Tetragonal CdPdO2 from first principles

CdPdO2 was modelled from PbPdO2 (Imma) by replacing Pb by Ba, then replacing Ba by Cd.

How was it computed?
The geometry is from PBEsol (VASP, 520 eV cutoff) under symmetry constraints. Values from the machine-learned potential MACE-MPA-0, r2SCAN (VASP) and LDA (Quantum ESPRESSO) follow a separate relaxation.

Computing times, on virtual CPUs of a shared server
Method | k-points | One run
PBEsol (VASP) | 9×9×10 | not given
LDA (Quantum ESPRESSO) | 9×9×10 | 1.8 min on 2 CPUs
r2SCAN (VASP) | 9×9×10 | not given
MACE-MPA-0 | n/a | under 1 s on 1 CPU
One run is the wall time to compute the 4-atom cell from scratch, at fixed geometry with those k-points, plus any analysis of its bands, orbitals and charges, which differs between methods.

A machine-learned potential finds that this structure, once disturbed, distorts and gains at least 223 meV per atom. The density of states is a broadened average over interpolated bands, and can be 20% or more from the value at the Fermi level itself. The Fermi velocity is from interpolated bands, which at times puts it 10 to 20% too low.

Where are the atoms?
Tetragonal, P4/mmm (No. 123), with a = 4.020 Å, c = 3.027 Å
O 2f (0, 1/2, 0)
Pd 1c (1/2, 1/2, 0)
Cd 1b (0, 0, 1/2)

What is known of its stability?
At 0 K, PBEsol finds it unstable, with imaginary vibration at the zone centre (down to 203i cm⁻¹).

What does the calculation predict?
Property | PBEsol | MACE-MPA-0 | r2SCAN | LDA
Formation energy (eV/atom) | −0.557 | −0.649 | −0.695 | n/a
Volume per atom (Å³) | 12.23 | 12.64 | 12.45 | 11.79
Bulk modulus (GPa) | 150 | 148 | n/a | n/a
Density of states at E_F (states/eV per atom) | 0.45 | n/a | 0.35 | 0.42
Shear modulus (GPa) | 31 | 37 | n/a | n/a
Highest phonon at Γ (cm⁻¹) | 605 | 573 | n/a | n/a
Mean Fermi velocity (10⁵ m/s) | 3.5 | n/a | 3.4 | 3.8

It has no band gap in PBEsol, and the states at the Fermi level are mainly Pd d and O p. In GPAW, PBEsol gives a formation energy of −0.501 eV/atom.